Relaxed structures: Zr2IrPt3Si4

One point defect at a time was put into Zr2IrPt3Si4: Ir-on-Zr antisite; Pt-on-Ir antisite; Si interstitial. The perfect cell has 40 atoms. Its lattice was held, and the atoms relaxed.

Zr2IrPt3Si4 (P-4m2), relaxed in r2SCAN+D3(BJ):
{"group": "P-4m2", "cell": {"a": 3.861, "c": 10.566}, "sites": [["Ir", "1a", 0, 0, 0], ["Pt", "1b", 0.5, 0.5, 0], ["Pt", "2g", 0, 0.5, 0.6385], ["Si", "1c", 0.5, 0.5, 0.5], ["Si", "1d", 0, 0, 0.5], ["Si", "2g", 0, 0.5, 0.8594], ["Zr", "2g", 0, 0.5, 0.2243]]}

A neutral Ir-on-Zr antisite in Zr2IrPt3Si4 (P-4m2), 40-atom cell, relaxed in r2SCAN:
40
Lattice="0 7.7578 0 -7.7578 0 0 3.8789 3.8789 10.6132" pbc="T T T"
Ir -3.879 3.88 0.08
Pt -5.814 5.818 0.077
Pt -1.944 5.818 0.077
Ir -3.879 7.757 0.08
Si -5.888 3.81 1.495
Si -1.87 3.81 1.495
Si -5.888 7.827 1.495
Si -1.87 7.827 1.495
Ir 0 1.939 2.153
Zr -3.879 1.939 2.441
Zr -3.879 5.818 2.396
Zr 0 5.818 2.423
Pt -5.888 3.814 3.843
Pt -1.87 3.814 3.843
Pt -5.888 7.823 3.843
Pt -1.87 7.823 3.843
Si -3.879 3.822 5.249
Si -3.879 7.815 5.249
Si -1.88 5.818 5.252
Si 1.88 5.818 5.252
Si 0 3.886 5.385
Si 0 7.751 5.385
Si -1.946 9.697 5.38
Si 1.946 9.697 5.38
Pt -3.879 5.818 6.626
Pt 0 5.818 6.83
Pt -3.879 9.697 6.827
Pt 0 9.697 6.831
Zr -1.915 3.842 8.211
Zr 1.915 3.842 8.211
Zr -1.915 7.795 8.211
Zr 1.915 7.795 8.211
Si -3.879 5.818 9.005
Si 0 5.818 9.16
Si -3.879 9.697 9.172
Si 0 9.697 9.197
Pt -1.944 5.818 10.53
Pt 1.944 5.818 10.53
Ir -3.879 3.896 10.551
Ir -3.879 7.74 10.551

A neutral Ir-on-Zr antisite in Zr2IrPt3Si4 (P-4m2), 40-atom cell, relaxed in PBEsol:
40
Lattice="0 7.7192 0 -7.7192 0 0 3.8596 3.8596 10.5899" pbc="T T T"
Ir -3.86 3.861 0.08
Pt -5.784 5.789 0.078
Pt -1.935 5.789 0.078
Ir -3.86 7.718 0.08
Si -5.857 3.79 1.492
Si -1.862 3.79 1.492
Si -5.857 7.789 1.492
Si -1.862 7.789 1.492
Ir 0 1.93 2.172
Zr -3.86 1.93 2.429
Zr -3.86 5.789 2.414
Zr 0 5.789 2.414
Pt -5.868 3.785 3.825
Pt -1.851 3.785 3.825
Pt -5.868 7.794 3.825
Pt -1.851 7.794 3.825
Si -3.86 3.801 5.226
Si -1.87 5.789 5.229
Si 1.87 5.789 5.229
Si -3.86 7.778 5.226
Si 0 3.864 5.38
Si 0 7.715 5.38
Si -1.934 9.649 5.376
Si 1.934 9.649 5.376
Pt -3.86 5.789 6.61
Pt 0 5.789 6.818
Pt -3.86 9.649 6.819
Pt 0 9.649 6.826
Zr -1.91 3.829 8.19
Zr 1.91 3.829 8.19
Zr -1.91 7.75 8.19
Zr 1.91 7.75 8.19
Si -3.86 5.789 8.981
Si 0 5.789 9.138
Si -3.86 9.649 9.151
Si 0 9.649 9.176
Ir -3.86 3.876 10.533
Pt -1.934 5.789 10.508
Pt 1.934 5.789 10.508
Ir -3.86 7.703 10.533

A neutral Ir-on-Zr antisite in Zr2IrPt3Si4 (P-4m2), 40-atom cell, relaxed in r2SCAN+D3(BJ):
40
Lattice="0 7.7217 0 -7.7217 0 0 3.8609 3.8609 10.5661" pbc="T T T"
Ir -3.861 3.861 0.079
Pt -5.788 5.791 0.076
Pt -1.934 5.791 0.076
Ir -3.861 7.721 0.079
Si -5.859 3.793 1.489
Si -1.863 3.793 1.489
Si -5.859 7.79 1.489
Si -1.863 7.79 1.489
Ir 0 1.93 2.16
Zr -3.861 1.93 2.437
Zr -3.861 5.791 2.4
Zr 0 5.791 2.419
Pt -5.862 3.794 3.823
Pt -1.859 3.794 3.823
Pt -5.862 7.788 3.823
Pt -1.859 7.788 3.823
Si -3.861 3.805 5.223
Si -1.872 5.791 5.227
Si 1.872 5.791 5.227
Si -3.861 7.778 5.223
Si 0 3.867 5.362
Si 0 7.716 5.362
Si -1.935 9.652 5.357
Si 1.935 9.652 5.357
Pt -3.861 5.791 6.599
Pt 0 5.791 6.8
Pt -3.861 9.652 6.798
Pt 0 9.652 6.804
Zr -1.908 3.826 8.165
Zr 1.908 3.826 8.165
Zr -1.908 7.756 8.165
Zr 1.908 7.756 8.165
Si -3.861 5.791 8.964
Si 0 5.791 9.119
Si -3.861 9.652 9.13
Si 0 9.652 9.156
Ir -3.861 3.878 10.506
Pt -1.936 5.791 10.484
Pt 1.936 5.791 10.484
Ir -3.861 7.704 10.506

A neutral Pt-on-Ir antisite in Zr2IrPt3Si4 (P-4m2), 40-atom cell, relaxed in r2SCAN:
{"group": "I-4m2", "cell": {"a": 7.758, "c": 21.226}, "sites": [["Ir", "2b", 0, 0, 0.5], ["Ir", "4f", 0, 0.5, 0.5], ["Pt", "2a", 0, 0, 0], ["Pt", "8g", 0.2497, 0.2497, 0], ["Pt", "8i", 0, 0.2495, 0.8187], ["Pt", "8i", 0, 0.2506, 0.3192], ["Si", "2c", 0, 0.5, 0.25], ["Si", "2d", 0, 0.5, 0.75], ["Si", "4e", 0, 0, 0.2504], ["Si", "8h", 0.2498, 0.2502, 0.25], ["Si", "8i", 0, 0.2506, 0.4297], ["Si", "8i", 0, 0.2541, 0.9287], ["Zr", "8i", 0, 0.2486, 0.6122], ["Zr", "8i", 0, 0.2512, 0.1128]]}

A neutral Pt-on-Ir antisite in Zr2IrPt3Si4 (P-4m2), 40-atom cell, relaxed in PBEsol:
{"group": "I-4m2", "cell": {"a": 7.719, "c": 21.18}, "sites": [["Ir", "2a", 0, 0, 0], ["Ir", "4f", 0, 0.5, 0.5], ["Pt", "2b", 0, 0, 0.5], ["Pt", "8g", 0.2497, 0.2497, 0.5], ["Pt", "8i", 0, 0.2495, 0.319], ["Pt", "8i", 0, 0.2506, 0.8195], ["Si", "2c", 0, 0.5, 0.25], ["Si", "2d", 0, 0.5, 0.75], ["Si", "4e", 0, 0, 0.2496], ["Si", "8h", 0.2498, 0.2502, 0.75], ["Si", "8i", 0, 0.2506, 0.9297], ["Si", "8i", 0, 0.254, 0.4287], ["Zr", "8i", 0, 0.2487, 0.1124], ["Zr", "8i", 0, 0.2511, 0.6129]]}

A neutral Pt-on-Ir antisite in Zr2IrPt3Si4 (P-4m2), 40-atom cell, relaxed in r2SCAN+D3(BJ):
{"group": "I-4m2", "cell": {"a": 7.722, "c": 21.132}, "sites": [["Ir", "2b", 0, 0, 0.5], ["Ir", "4f", 0, 0.5, 0], ["Pt", "2a", 0, 0, 0], ["Pt", "8g", 0.2496, 0.2496, 0], ["Pt", "8i", 0, 0.2495, 0.8188], ["Pt", "8i", 0, 0.2506, 0.3193], ["Si", "2c", 0, 0.5, 0.25], ["Si", "2d", 0, 0.5, 0.75], ["Si", "4e", 0, 0, 0.2504], ["Si", "8h", 0.2498, 0.2502, 0.25], ["Si", "8i", 0, 0.2506, 0.4297], ["Si", "8i", 0, 0.2541, 0.9287], ["Zr", "8i", 0, 0.2487, 0.6127], ["Zr", "8i", 0, 0.2511, 0.1132]]}

A neutral Si interstitial in Zr2IrPt3Si4 (P-4m2), 40-atom cell, relaxed in r2SCAN:
41
Lattice="0 7.7578 0 -7.7578 0 0 3.8789 3.8789 10.6132" pbc="T T T"
Pt -5.805 5.818 0.03
Pt -5.818 1.939 0.103
Pt -1.934 1.939 0.085
Ir -3.875 3.871 0.076
Ir -3.875 7.766 0.076
Si -5.819 3.904 1.508
Si -1.923 3.914 1.489
Si -5.819 7.733 1.508
Si -1.923 7.723 1.489
Zr 0.008 1.939 2.339
Zr -3.867 5.818 2.401
Zr -0.004 5.818 2.365
Zr -3.861 1.939 2.453
Pt -5.801 3.986 3.838
Pt -1.956 3.997 3.814
Pt -1.956 7.639 3.814
Pt -5.801 7.651 3.838
Si -1.368 1.939 4.704
Si 1.243 1.939 4.747
Si -0.016 4.016 5.344
Si -0.016 7.621 5.344
Si -3.844 3.865 5.382
Si -1.975 5.818 5.392
Si 1.974 5.818 5.4
Si -3.844 7.771 5.382
Pt -5.01 9.697 6.57
Pt -3.878 5.818 6.84
Si -2.67 9.697 6.803
Pt -0.097 9.697 6.825
Pt -0.007 5.818 6.884
Zr 1.857 3.932 8.296
Zr -1.861 3.976 8.349
Zr -1.861 7.661 8.349
Zr 1.857 7.704 8.296
Si -3.861 9.697 9.014
Si -3.892 5.818 9.169
Si 0.015 5.818 9.237
Si 0.001 9.697 9.184
Ir -3.875 3.855 10.546
Ir -3.875 7.782 10.546
Pt 1.94 9.697 10.602

A neutral Si interstitial in Zr2IrPt3Si4 (P-4m2), 40-atom cell, relaxed in PBEsol:
41
Lattice="0 7.7192 0 -7.7192 0 0 3.8596 3.8596 10.5899" pbc="T T T"
Pt -5.779 5.789 0.016
Pt -5.79 1.93 0.105
Pt -1.926 1.93 0.09
Ir -3.857 3.853 0.073
Ir -3.857 7.725 0.073
Si -5.793 3.888 1.505
Si -1.914 3.897 1.488
Si -5.793 7.69 1.505
Si -1.914 7.682 1.488
Zr 0.008 1.93 2.329
Zr -3.846 1.93 2.449
Zr -3.852 5.789 2.381
Zr 0.001 5.789 2.36
Pt -5.766 3.977 3.825
Pt -1.946 3.995 3.802
Pt -5.766 7.602 3.825
Pt -1.946 7.583 3.802
Si -1.384 1.93 4.676
Si 1.266 1.93 4.721
Si -0.014 3.996 5.337
Si -0.014 7.582 5.337
Si -3.822 3.833 5.379
Si -1.966 5.789 5.405
Si 1.961 5.789 5.404
Si -3.822 7.746 5.379
Pt -4.989 9.649 6.569
Pt -3.864 5.789 6.839
Si -2.639 9.649 6.763
Pt -0.086 9.649 6.799
Pt -0.008 5.789 6.883
Zr 1.85 3.919 8.284
Zr -1.857 3.952 8.332
Zr -1.857 7.627 8.332
Zr 1.85 7.66 8.284
Si -3.849 9.649 8.976
Si 0 9.649 9.15
Si -3.871 5.789 9.156
Si 0.009 5.789 9.218
Ir -3.858 7.744 10.531
Ir -3.858 11.554 10.531
Pt 1.93 9.649 10.572

A neutral Si interstitial in Zr2IrPt3Si4 (P-4m2), 40-atom cell, relaxed in r2SCAN+D3(BJ):
41
Lattice="0 7.7217 0 -7.7217 0 0 3.8609 3.8609 10.5661" pbc="T T T"
Pt -5.779 5.791 0.03
Pt -5.791 1.93 0.103
Pt -1.925 1.93 0.084
Ir -3.856 3.854 0.073
Ir -3.856 7.728 0.073
Si -5.789 3.886 1.507
Si -1.914 3.898 1.481
Si -5.789 7.696 1.507
Si -1.914 7.684 1.481
Zr 0.006 1.93 2.322
Zr -3.846 5.791 2.394
Zr 0.003 5.791 2.367
Zr -3.843 1.93 2.455
Pt -5.761 3.965 3.83
Pt -1.943 3.983 3.794
Pt -5.761 7.618 3.83
Pt -1.943 7.599 3.794
Si -1.364 1.93 4.677
Si 1.212 1.93 4.704
Si -0.015 4 5.323
Si -0.015 7.583 5.323
Si -3.806 3.84 5.374
Si -1.963 5.791 5.373
Si 1.967 5.791 5.385
Si -3.806 7.742 5.374
Pt -5.016 9.652 6.52
Pt -3.858 5.791 6.818
Si -2.676 9.652 6.76
Pt -0.11 9.652 6.792
Pt -0.008 5.791 6.859
Zr 1.849 3.917 8.252
Zr -1.858 3.954 8.305
Zr -1.858 7.628 8.305
Zr 1.849 7.666 8.252
Si -3.844 9.652 8.964
Si -3.872 5.791 9.133
Si -0.001 9.652 9.139
Si 0.011 5.791 9.196
Ir -3.856 7.747 10.502
Pt 1.933 9.652 10.549
Ir -3.856 11.558 10.502
